Crystal record: Pb3ZrTi2O9 (Cmmm)

The starting structure is that of PbTiO3 (Pm-3m), with 1/3 of the Ti replaced by Zr in one ordered arrangement.

The geometry is from PBEsol (Quantum ESPRESSO, 80 Ry cutoff) under symmetry constraints. Single-point runs followed with r2SCAN (VASP). Values from local-orbital PBEsol+U (SIESTA; U = 3 eV on Ti 3d) and the machine-learned potential MACE-MPA-0+D3(BJ) follow a separate relaxation.

Computing times, on virtual CPUs of a shared server
Method | k-points | One run
PBEsol (Quantum ESPRESSO) | 5×5×7 | 5.3 min on 8 CPUs
PBEsol+U (SIESTA) | 5×5×7 | not given
r2SCAN (VASP) | 5×5×7 | not given
MACE-MPA-0+D3(BJ) | n/a | under 1 s on 1 CPU
One run is the wall time to compute the 15-atom cell from scratch, at fixed geometry with those k-points, plus any analysis of its bands, orbitals and charges, which differs between methods.

A machine-learned potential finds that this structure, once disturbed, distorts and gains at least 40 meV per atom. Spin-orbit coupling is left out of the properties listed below, though the crystal holds Pb.

Orthorhombic, Cmmm (No. 65), with a = 5.643 Å, b = 16.920 Å, c = 4.016 Å
O 4f (1/4, 1/4, 1/2), 4i (0, 0.3274, 0), 8q (0.263, 0.0865, 1/2), 2a (0, 0, 0)
Ti 4j (0, 0.3335, 1/2)
Zr 2d (0, 0, 1/2)
Pb 4i (0, 0.1776, 0), 2b (0, 1/2, 0)

Zr has 6 O at 2.01 to 2.09 Å; Ti has 6 O at 1.90 to 2.01 Å.

Property | PBEsol | PBEsol+U | MACE-MPA-0+D3(BJ) | r2SCAN
Band gap (eV) | 2.06 | 2.36 | n/a | 2.44
Formation energy (eV/atom) | −2.409 | n/a | −2.524 | n/a
Volume per atom (Å³) | 12.78 | 12.99 | 13.15 | n/a
Harmonic-mean electron mass (m_e) | n/a | n/a | n/a | 0.742
Harmonic-mean hole mass (m_e) | 0.46 | 0.46 | n/a | 0.50

In PBEsol the valence edge is mainly O p and Pb s; the conduction edge is mainly Ti d.

At 0 K, MACE-MPA-0+D3(BJ) finds it unstable, with imaginary vibration at the zone centre (down to 178i cm⁻¹).